Relaxed structures: HfSnO4

Biaxial strain was applied to HfSnO4 in the (100) plane. Positive strain is tensile. Indices refer to the conventional cell of the ordered crystal (Pmma). The atoms and the rest of the lattice relaxed, so that the only stress is the imposed one.

HfSnO4 (Pmma), relaxed in r2SCAN:
{"group": "Pmma", "cell": {"a": 3.997, "b": 6.457, "c": 9.448}, "sites": [["Hf", "2f", 0.25, 0.5, 0.1405], ["O", "2e", 0.25, 0, 0.5813], ["O", "2f", 0.25, 0.5, 0.9174], ["O", "4k", 0.25, 0.2512, 0.2532], ["Sn", "2e", 0.25, 0, 0.3633]]}

HfSnO4 (Pmma), relaxed in r2SCAN+D3(BJ)-ATM:
{"group": "Pmma", "cell": {"a": 3.993, "b": 6.452, "c": 9.43}, "sites": [["Hf", "2f", 0.25, 0.5, 0.1406], ["O", "2e", 0.25, 0, 0.5816], ["O", "2f", 0.25, 0.5, 0.9172], ["O", "4k", 0.25, 0.2512, 0.2533], ["Sn", "2e", 0.25, 0, 0.3633]]}

HfSnO4 (Pmma), -1.5% biaxial strain in the (100) plane, relaxed in r2SCAN:
{"group": "Pmma", "cell": {"a": 4.04, "b": 6.36, "c": 9.306}, "sites": [["Hf", "2f", 0.25, 0.5, 0.1385], ["O", "2e", 0.25, 0, 0.5836], ["O", "2f", 0.25, 0.5, 0.9148], ["O", "4k", 0.25, 0.251, 0.2532], ["Sn", "2e", 0.25, 0, 0.3653]]}

HfSnO4 (Pmma), -1.5% biaxial strain in the (100) plane, relaxed in PBEsol:
{"group": "Pmma", "cell": {"a": 4.043, "b": 6.359, "c": 9.307}, "sites": [["Hf", "2f", 0.25, 0.5, 0.1376], ["O", "2e", 0.25, 0, 0.5835], ["O", "2f", 0.25, 0.5, 0.9147], ["O", "4k", 0.25, 0.2511, 0.2519], ["Sn", "2e", 0.25, 0, 0.3648]]}

HfSnO4 (Pmma), -1.5% biaxial strain in the (100) plane, relaxed in r2SCAN+D3(BJ)-ATM:
{"group": "Pmma", "cell": {"a": 4.036, "b": 6.356, "c": 9.288}, "sites": [["Hf", "2f", 0.25, 0.5, 0.1386], ["O", "2e", 0.25, 0, 0.5838], ["O", "2f", 0.25, 0.5, 0.9146], ["O", "4k", 0.25, 0.2511, 0.2534], ["Sn", "2e", 0.25, 0, 0.3654]]}

HfSnO4 (Pmma), -3% biaxial strain in the (100) plane, relaxed in r2SCAN:
{"group": "Pmma", "cell": {"a": 4.083, "b": 6.263, "c": 9.164}, "sites": [["Hf", "2f", 0.25, 0.5, 0.1364], ["O", "2e", 0.25, 0, 0.5863], ["O", "2f", 0.25, 0.5, 0.9118], ["O", "4k", 0.25, 0.2508, 0.2531], ["Sn", "2e", 0.25, 0, 0.3675]]}

HfSnO4 (Pmma), -3% biaxial strain in the (100) plane, relaxed in PBEsol:
{"group": "Pmma", "cell": {"a": 4.087, "b": 6.262, "c": 9.165}, "sites": [["Hf", "2f", 0.25, 0.5, 0.1355], ["O", "2e", 0.25, 0, 0.5863], ["O", "2f", 0.25, 0.5, 0.9115], ["O", "4k", 0.25, 0.2508, 0.2518], ["Sn", "2e", 0.25, 0, 0.367]]}

HfSnO4 (Pmma), -3% biaxial strain in the (100) plane, relaxed in r2SCAN+D3(BJ)-ATM:
{"group": "Pmma", "cell": {"a": 4.079, "b": 6.259, "c": 9.147}, "sites": [["Hf", "2f", 0.25, 0.5, 0.1364], ["O", "2e", 0.25, 0, 0.5866], ["O", "2f", 0.25, 0.5, 0.9115], ["O", "4k", 0.25, 0.2509, 0.2532], ["Sn", "2e", 0.25, 0, 0.3675]]}

HfSnO4 (Pmma), -4.5% biaxial strain in the (100) plane, relaxed in r2SCAN:
{"group": "Pmma", "cell": {"a": 4.126, "b": 6.166, "c": 9.023}, "sites": [["Hf", "2f", 0.25, 0.5, 0.1342], ["O", "2e", 0.25, 0, 0.5896], ["O", "2f", 0.25, 0.5, 0.9084], ["O", "4k", 0.25, 0.2505, 0.2529], ["Sn", "2e", 0.25, 0, 0.3698]]}

HfSnO4 (Pmma), -4.5% biaxial strain in the (100) plane, relaxed in PBEsol:
{"group": "Pmma", "cell": {"a": 4.13, "b": 6.166, "c": 9.024}, "sites": [["Hf", "2f", 0.25, 0.5, 0.1332], ["O", "2e", 0.25, 0, 0.5897], ["O", "2f", 0.25, 0.5, 0.908], ["O", "4k", 0.25, 0.2504, 0.2515], ["Sn", "2e", 0.25, 0, 0.3695]]}

HfSnO4 (Pmma), -4.5% biaxial strain in the (100) plane, relaxed in r2SCAN+D3(BJ)-ATM:
{"group": "Pmma", "cell": {"a": 4.123, "b": 6.162, "c": 9.005}, "sites": [["Hf", "2f", 0.25, 0.5, 0.1342], ["O", "2e", 0.25, 0, 0.59], ["O", "2f", 0.25, 0.5, 0.9081], ["O", "4k", 0.25, 0.2507, 0.2531], ["Sn", "2e", 0.25, 0, 0.3699]]}

HfSnO4 (Pmma), -4.5% biaxial strain in the (100) plane, other dimensions held, relaxed in r2SCAN:
{"group": "Pmma", "cell": {"a": 3.997, "b": 6.166, "c": 9.023}, "sites": [["Hf", "2f", 0.25, 0.5, 0.1364], ["O", "2e", 0.25, 0, 0.5889], ["O", "2f", 0.25, 0.5, 0.9098], ["O", "4k", 0.25, 0.2523, 0.2551], ["Sn", "2e", 0.25, 0, 0.3683]]}

HfSnO4 (Pmma), -4.5% biaxial strain in the (100) plane, other dimensions held, relaxed in PBEsol:
{"group": "Pmma", "cell": {"a": 4.0, "b": 6.166, "c": 9.024}, "sites": [["Hf", "2f", 0.25, 0.5, 0.1354], ["O", "2e", 0.25, 0, 0.5889], ["O", "2f", 0.25, 0.5, 0.9094], ["O", "4k", 0.25, 0.2522, 0.2538], ["Sn", "2e", 0.25, 0, 0.3679]]}

HfSnO4 (Pmma), -4.5% biaxial strain in the (100) plane, other dimensions held, relaxed in r2SCAN+D3(BJ)-ATM:
{"group": "Pmma", "cell": {"a": 3.993, "b": 6.162, "c": 9.005}, "sites": [["Hf", "2f", 0.25, 0.5, 0.1365], ["O", "2e", 0.25, 0, 0.5893], ["O", "2f", 0.25, 0.5, 0.9095], ["O", "4k", 0.25, 0.2525, 0.2554], ["Sn", "2e", 0.25, 0, 0.3684]]}
